Crystal record: CoRuF6 (P312)

CoRuF6 was derived from NiRhF6 (P312) by replacing Rh by Ru, then replacing Ni by Co.

How was it computed?
The geometry is from r2SCAN (VASP, 520 eV cutoff) under symmetry constraints. Values from PBEsol (GPAW) and the machine-learned potential MACE-MPA-0 follow a separate relaxation.

Computing times, on virtual CPUs of a shared Intel Xeon server
Method | k-points | One run
r2SCAN (VASP) | 9×9×8 | not given
r2SCAN (GPAW) | 9×9×8 | 7.4 min on 8 CPUs
PBEsol (GPAW) | 9×9×8 | 2.1 min on 8 CPUs
MACE-MPA-0 | n/a | under 1 s on 1 CPU
One run is the wall time to compute the 8-atom cell from scratch, at fixed geometry with those k-points, plus any analysis of its bands, orbitals and charges, which differs between methods.

r2SCAN often misses the gap of magnetic compounds like this one. Bulk CoRuF6 was computed with parallel spins. At its relaxed geometry under PBEsol, one antiparallel start ends about 160 meV per magnetic atom higher, and no other order was tried.

Where are the atoms?
The crystal is trigonal (P312). Its primitive cell in fractional coordinates:
a, b, c = 4.848, 4.848, 4.649 Å; α, β, γ = 90°, 90°, 120°
F 0.0188 0.3388 0.2515
F 0.6612 0.68 0.2515
F 0.32 0.9812 0.2515
F 0.6612 0.9812 0.7485
F 0.32 0.3388 0.7485
F 0.0188 0.68 0.7485
Co 0 0 0
Ru 0.3333 0.6667 0.5

Co has 6 F at 1.98 Å; Ru has 6 F at 1.94 Å.

What does the calculation predict?
Method | Formation energy (eV/atom) | Spin moment per atom (μB) | Volume per atom (Å³) | Bulk modulus (GPa)
r2SCAN | −2.054 | 0.62 | 11.83 | n/a
PBEsol | −1.698 | 0.62 | 11.72 | n/a
MACE-MPA-0 | n/a | n/a | 12.85 | 52

It has no band gap in r2SCAN. The hybrid HSE06 in the program VASP has no result, as it failed a test of convergence. PBEsol+DMFT in the program w2dynamics has no result, as its self-consistent loop didn't settle.

What is known of its stability?
At 0 K, MACE-MPA-0 finds no imaginary vibration in a supercell of 64 atoms.